Relaxed structures: WN2

Films of WN2 with (11-20) faces were cut to different thicknesses. Each has the bulk's composition, and bare surfaces. The in-plane lattice was held at the bulk's, and all atoms relaxed.

WN2 (P6422), relaxed in r2SCAN:
{"group": "P6_422", "cell": {"a": 5.808, "c": 6.393}, "sites": [["N", "6j", 0.2113, 0.4225, 0.5], ["W", "3c", 0, 0.5, "1/3"]]}

WN2 (P6422), relaxed in PBEsol:
{"group": "P6_422", "cell": {"a": 5.816, "c": 6.402}, "sites": [["N", "6j", 0.2117, 0.4235, 0.5], ["W", "3c", 0, 0.5, "1/3"]]}

WN2 (P6422), relaxed in r2SCAN+D3(BJ):
{"group": "P6_422", "cell": {"a": 5.792, "c": 6.383}, "sites": [["N", "6j", 0.2105, 0.4211, 0.5], ["W", "3c", 0, 0.5, "1/3"]]}

The (11-20) surface of WN2 (P6422), 6.8 Å film, relaxed in r2SCAN:
21
Lattice="6.393 0 0 0 10.059 0 0 0 18.8161" pbc="T T F"
W 2.131 0 6.273
N 5.295 2.742 6.715
N 5.36 7.317 6.715
N 1.2 1.007 7.32
N 3.062 9.052 7.32
W 0.04 2.447 7.993
W 4.222 7.612 7.993
N 1.039 3.99 8.336
N 3.223 6.069 8.336
N 5.327 1.944 9.408
W 2.131 5.03 9.408
N 5.327 8.115 9.408
N 3.223 3.99 10.48
N 1.039 6.069 10.48
W 4.222 2.447 10.823
W 0.04 7.612 10.823
N 3.062 1.007 11.496
N 1.2 9.052 11.496
N 5.36 2.742 12.101
N 5.295 7.317 12.101
W 2.131 0 12.544

The (11-20) surface of WN2 (P6422), 6.8 Å film, relaxed in PBEsol:
21
Lattice="6.4017 0 0 0 10.0732 0 0 0 18.8161" pbc="T T F"
W 2.134 0 6.257
N 5.319 2.734 6.708
N 5.35 7.339 6.708
N 1.2 1.01 7.307
N 3.068 9.064 7.307
W 0.051 2.445 7.996
W 4.216 7.628 7.996
N 1.042 3.995 8.336
N 3.226 6.078 8.336
N 5.335 1.964 9.408
W 2.134 5.037 9.408
N 5.335 8.109 9.408
N 3.226 3.995 10.48
N 1.042 6.078 10.48
W 4.216 2.445 10.82
W 0.051 7.628 10.82
N 3.068 1.01 11.509
N 1.2 9.064 11.509
N 5.35 2.734 12.108
N 5.319 7.339 12.108
W 2.134 0 12.559

The (11-20) surface of WN2 (P6422), 6.8 Å film, relaxed in r2SCAN+D3(BJ):
21
Lattice="6.3829 0 0 0 10.0317 0 0 0 18.8161" pbc="T T F"
W 2.128 0 6.277
N 5.273 2.734 6.717
N 5.365 7.298 6.717
N 1.192 0.998 7.327
N 3.064 9.034 7.327
W 0.032 2.439 7.991
W 4.223 7.592 7.991
N 1.035 3.979 8.336
N 3.221 6.053 8.336
N 5.319 1.928 9.408
W 2.128 5.016 9.408
N 5.319 8.104 9.408
N 3.221 3.979 10.481
N 1.035 6.053 10.481
W 4.223 2.439 10.825
W 0.032 7.592 10.825
N 3.064 0.998 11.489
N 1.192 9.034 11.489
N 5.365 2.734 12.099
N 5.273 7.298 12.099
W 2.128 0 12.539

The (11-20) surface of WN2 (P6422), 9.7 Å film, relaxed in r2SCAN:
30
Lattice="6.393 0 0 0 10.059 0 0 0 21.7241" pbc="T T F"
W 2.131 0 6.52
N 5.219 2.512 6.699
N 5.436 7.547 6.699
N 1.183 0.97 7.581
N 3.079 9.089 7.581
W 6.343 2.439 8.015
W 4.312 7.62 8.015
N 0.952 4.036 8.141
N 3.31 6.023 8.141
W 2.131 5.03 9.169
N 5.279 2.008 9.49
N 5.376 8.051 9.49
N 3.113 3.911 10.267
N 1.149 6.148 10.267
W 4.158 2.515 10.862
W 0.104 7.544 10.862
N 3.113 1.118 11.457
N 1.149 8.941 11.457
N 5.279 3.022 12.234
N 5.376 7.037 12.234
W 2.131 0 12.555
N 0.952 0.993 13.583
N 3.31 9.066 13.583
W 6.343 2.59 13.709
W 4.312 7.469 13.709
N 1.183 4.059 14.144
N 3.079 6 14.144
N 5.219 2.518 15.026
N 5.436 7.541 15.026
W 2.131 5.03 15.204

The (11-20) surface of WN2 (P6422), 9.7 Å film, relaxed in PBEsol:
30
Lattice="6.4017 0 0 0 10.0732 0 0 0 21.7241" pbc="T T F"
W 2.134 0 6.462
N 5.229 2.539 6.71
N 5.44 7.535 6.71
N 1.169 0.966 7.519
N 3.099 9.107 7.519
W 6.372 2.436 8.015
W 4.297 7.637 8.015
N 0.97 4.031 8.151
N 3.298 6.042 8.151
W 2.134 5.037 9.182
N 5.303 2.017 9.489
N 5.367 8.056 9.489
N 3.131 3.92 10.273
N 1.137 6.153 10.273
W 4.177 2.518 10.862
W 0.091 7.555 10.862
N 3.131 1.117 11.451
N 1.137 8.956 11.451
N 5.303 3.019 12.235
N 5.367 7.054 12.235
W 2.134 0 12.542
N 0.97 1.006 13.574
N 3.298 9.068 13.574
W 6.372 2.6 13.709
W 4.297 7.473 13.709
N 1.169 4.07 14.205
N 3.099 6.003 14.205
N 5.229 2.498 15.015
N 5.44 7.575 15.015
W 2.134 5.037 15.263

The (11-20) surface of WN2 (P6422), 9.7 Å film, relaxed in r2SCAN+D3(BJ):
30
Lattice="6.3829 0 0 0 10.0317 0 0 0 21.7241" pbc="T T F"
W 2.128 0 6.573
N 5.194 2.459 6.702
N 5.444 7.573 6.702
N 1.187 0.968 7.64
N 3.069 9.064 7.64
W 6.317 2.429 8.024
W 4.322 7.603 8.024
N 0.932 4.031 8.128
N 3.323 6 8.128
W 2.128 5.016 9.149
N 5.26 1.988 9.498
N 5.378 8.044 9.498
N 3.095 3.896 10.253
N 1.16 6.136 10.253
W 4.14 2.508 10.862
W 0.116 7.524 10.862
N 3.095 1.12 11.471
N 1.16 8.912 11.471
N 5.26 3.028 12.226
N 5.378 7.004 12.226
W 2.128 0 12.575
N 0.932 0.985 13.596
N 3.323 9.047 13.596
W 6.317 2.587 13.7
W 4.322 7.445 13.7
N 1.187 4.048 14.084
N 3.069 5.983 14.084
N 5.194 2.557 15.022
N 5.444 7.475 15.022
W 2.128 5.016 15.151

The (11-20) surface of WN2 (P6422), 12.6 Å film, relaxed in r2SCAN:
39
Lattice="6.393 0 0 0 10.059 0 0 0 24.6322" pbc="T T F"
W 2.131 0 6.462
N 5.244 2.59 6.693
N 5.411 7.469 6.693
N 1.174 0.962 7.52
N 3.088 9.097 7.52
W 6.382 2.461 7.99
W 4.273 7.598 7.99
N 1.001 4.036 8.141
N 3.261 6.023 8.141
W 2.131 5.03 9.216
N 5.356 2.1 9.51
N 5.299 7.959 9.51
N 3.161 3.941 10.306
N 1.101 6.118 10.306
W 4.241 2.555 10.879
W 0.021 7.504 10.879
N 3.202 1.081 11.277
N 1.06 8.978 11.277
W 2.131 0 12.316
N 5.327 3.023 12.316
N 5.327 7.036 12.316
N 1.06 1.081 13.355
N 3.202 8.978 13.355
W 0.021 2.555 13.753
W 4.241 7.504 13.753
N 1.101 3.941 14.326
N 3.161 6.118 14.326
N 5.299 2.1 15.123
N 5.356 7.959 15.123
W 2.131 5.03 15.416
N 3.261 4.036 16.491
N 1.001 6.023 16.491
W 4.273 2.461 16.642
W 6.382 7.598 16.642
N 3.088 0.962 17.112
N 1.174 9.097 17.112
N 5.411 2.59 17.94
N 5.244 7.469 17.94
W 2.131 0 18.171

The (11-20) surface of WN2 (P6422), 12.6 Å film, relaxed in PBEsol:
39
Lattice="6.4017 0 0 0 10.0732 0 0 0 24.6322" pbc="T T F"
W 2.134 0 6.413
N 5.26 2.61 6.699
N 5.409 7.463 6.699
N 1.166 0.961 7.471
N 3.102 9.112 7.471
W 0.007 2.456 7.991
W 4.261 7.617 7.991
N 1.014 4.032 8.148
N 3.254 6.042 8.148
W 2.134 5.037 9.222
N 5.367 2.107 9.504
N 5.302 7.967 9.504
N 3.173 3.948 10.305
N 1.094 6.125 10.305
W 4.248 2.555 10.876
W 0.019 7.518 10.876
N 3.204 1.084 11.276
N 1.063 8.99 11.276
W 2.134 0 12.316
N 5.335 3.015 12.316
N 5.335 7.058 12.316
N 1.063 1.084 13.356
N 3.204 8.99 13.356
W 0.019 2.555 13.756
W 4.248 7.518 13.756
N 1.094 3.948 14.327
N 3.173 6.125 14.327
N 5.302 2.107 15.128
N 5.367 7.967 15.128
W 2.134 5.037 15.41
N 3.254 4.032 16.484
N 1.014 6.042 16.484
W 4.261 2.456 16.641
W 0.007 7.617 16.641
N 3.102 0.961 17.161
N 1.166 9.112 17.161
N 5.409 2.61 17.934
N 5.26 7.463 17.934
W 2.134 0 18.219

The (11-20) surface of WN2 (P6422), 12.6 Å film, relaxed in r2SCAN+D3(BJ):
39
Lattice="6.3829 0 0 0 10.0317 0 0 0 24.6322" pbc="T T F"
W 2.128 0 6.516
N 5.211 2.54 6.705
N 5.427 7.492 6.705
N 1.174 0.956 7.581
N 3.081 9.076 7.581
W 6.358 2.452 8
W 4.28 7.579 8
N 0.985 4.033 8.128
N 3.271 5.999 8.128
W 2.128 5.016 9.201
N 5.353 2.093 9.528
N 5.286 7.938 9.528
N 3.147 3.929 10.298
N 1.109 6.103 10.298
W 4.232 2.556 10.887
W 0.023 7.476 10.887
N 3.2 1.079 11.28
N 1.055 8.953 11.28
W 2.128 0 12.316
N 5.319 3.043 12.316
N 5.319 6.989 12.316
N 1.055 1.079 13.352
N 3.2 8.953 13.352
W 0.023 2.556 13.745
W 4.232 7.476 13.745
N 1.109 3.929 14.334
N 3.147 6.103 14.334
N 5.286 2.093 15.105
N 5.353 7.938 15.105
W 2.128 5.016 15.431
N 3.271 4.033 16.505
N 0.985 5.999 16.505
W 4.28 2.452 16.632
W 6.358 7.579 16.632
N 3.081 0.956 17.051
N 1.174 9.076 17.051
N 5.427 2.54 17.927
N 5.211 7.492 17.927
W 2.128 0 18.116
